Relaxed structures: In2GeS

Films of In2GeS with (110) faces were cut to different thicknesses. Each has the bulk's composition, and bare surfaces. The in-plane lattice was held at the bulk's, and all atoms relaxed.

In2GeS (I-42d), relaxed in PBEsol (Quantum ESPRESSO):
{"group": "I-42d", "cell": {"a": 5.993, "c": 12.252}, "sites": [["Ge", "4a", 0, 0, 0], ["In", "8d", 0.2442, 0.75, 0.125], ["S", "4b", 0, 0, 0.5]]}

The (110) surface of In2GeS (I-42d), 4.2 Å film, relaxed in HSE06 (VASP):
8
Lattice="7.4881 -0.0083 0 -2.6501 7.0035 0 0 0 15.1618" pbc="T T F"
Ge -1.153 3.535 5.865
S 1.334 6.781 6.864
In 6.1 1.181 7.046
In 0.861 4.247 7.439
In 4.605 4.243 7.723
In 2.355 1.185 8.116
S -2.41 6.785 8.297
Ge 2.591 3.531 9.297

The (110) surface of In2GeS (I-42d), 4.2 Å film, relaxed in PBEsol (Quantum ESPRESSO):
8
Lattice="7.449 0.0006 0 -2.6279 6.97 0 0 0 15.1618" pbc="T T F"
Ge -1.138 3.518 5.864
S 1.334 6.745 6.836
In 6.068 1.191 7.06
In 0.859 4.23 7.447
In 4.584 4.23 7.715
In 2.343 1.191 8.102
S -2.391 6.745 8.325
Ge 2.586 3.518 9.298

The (110) surface of In2GeS (I-42d), 4.2 Å film, relaxed in r2SCAN (VASP):
8
Lattice="7.4825 -0.0088 0 -2.6486 6.998 0 0 0 15.1618" pbc="T T F"
Ge -1.15 3.531 5.874
S 1.33 6.774 6.855
In 6.094 1.184 7.044
In 0.86 4.241 7.442
In 4.602 4.237 7.72
In 2.353 1.188 8.117
S -2.411 6.778 8.307
Ge 2.591 3.527 9.287

The (110) surface of In2GeS (I-42d), 6.3 Å film, relaxed in HSE06 (VASP):
12
Lattice="7.4881 -0.0083 0 -2.6501 7.0035 0 0 0 17.2749" pbc="T T F"
Ge -1.377 3.712 5.794
In 6.013 1.221 6.829
S 1.239 6.852 6.831
In 0.969 4.245 6.875
In 5.084 4.271 8.285
Ge 2.657 3.333 8.637
S -2.563 6.943 8.637
In 2.636 0.731 8.99
In 5.817 0.939 10.446
S -1.137 3.418 10.444
In 1.208 4.591 10.4
Ge 0.879 6.974 11.48

The (110) surface of In2GeS (I-42d), 6.3 Å film, relaxed in PBEsol (Quantum ESPRESSO):
12
Lattice="7.449 0.0006 0 -2.6279 6.97 0 0 0 17.2749" pbc="T T F"
Ge -1.368 3.707 5.811
S 1.237 6.84 6.813
In 5.992 1.252 6.867
In 0.972 4.243 6.895
In 5.083 4.251 8.297
Ge 2.66 3.313 8.637
S -2.529 6.902 8.637
In 2.637 0.715 8.978
In 5.764 0.922 10.408
In 1.194 4.564 10.38
S -1.143 3.4 10.462
Ge 0.87 6.943 11.464

The (110) surface of In2GeS (I-42d), 6.3 Å film, relaxed in r2SCAN (VASP):
12
Lattice="7.4825 -0.0088 0 -2.6486 6.998 0 0 0 17.2749" pbc="T T F"
Ge -1.377 3.703 5.798
In 6.017 1.227 6.833
S 1.238 6.855 6.825
In 0.965 4.245 6.874
In 5.076 4.256 8.279
Ge 2.647 3.335 8.637
S -2.554 6.933 8.637
In 2.643 0.738 8.996
In 5.809 0.926 10.442
S -1.144 3.412 10.45
In 1.202 4.589 10.401
Ge 0.883 6.971 11.477

The (110) surface of In2GeS (I-42d), 8.5 Å film, relaxed in HSE06 (VASP):
16
Lattice="7.4881 -0.0083 0 -2.6501 7.0035 0 0 0 19.3881" pbc="T T F"
Ge 6.045 3.663 5.952
S 1.245 6.872 6.539
In 6.009 1.208 7.012
In 0.893 4.353 6.962
In 4.971 4.291 8.354
In 2.621 0.774 8.589
S -2.553 6.949 8.642
Ge 2.542 3.369 8.681
S -1.228 3.447 10.746
Ge 1.217 6.871 10.708
In 1.296 4.276 10.799
In 6.296 0.789 11.034
In 2.218 0.851 12.426
In 4.684 4.71 12.376
S 2.57 3.37 12.849
Ge 7.37 0.161 13.436

The (110) surface of In2GeS (I-42d), 8.5 Å film, relaxed in PBEsol (Quantum ESPRESSO):
16
Lattice="7.449 0.0006 0 -2.6279 6.97 0 0 0 19.3881" pbc="T T F"
Ge 5.997 3.685 6.017
S 1.236 6.832 6.498
In 5.934 1.235 7.05
In 0.894 4.332 7.02
In 4.985 4.273 8.439
In 2.619 0.747 8.568
S -2.529 6.926 8.641
Ge 2.558 3.339 8.714
S -1.215 3.441 10.747
Ge 1.244 6.824 10.674
In 1.305 4.232 10.82
In 6.299 0.788 10.949
In 4.621 4.72 12.339
In 2.208 0.847 12.368
S 2.55 3.347 12.89
Ge 7.311 0.2 13.371

The (110) surface of In2GeS (I-42d), 8.5 Å film, relaxed in r2SCAN (VASP):
16
Lattice="7.4825 -0.0088 0 -2.6486 6.998 0 0 0 19.3881" pbc="T T F"
Ge 6.034 3.663 5.971
S 1.239 6.867 6.53
In 5.998 1.215 7.011
In 0.892 4.344 6.962
In 4.974 4.277 8.372
In 2.625 0.775 8.596
S -2.552 6.943 8.643
Ge 2.543 3.367 8.678
S -1.227 3.444 10.745
Ge 1.218 6.866 10.71
In 1.301 4.274 10.792
In 6.298 0.777 11.016
In 2.216 0.845 12.426
In 4.674 4.714 12.377
S 2.563 3.368 12.858
Ge 7.358 0.164 13.417
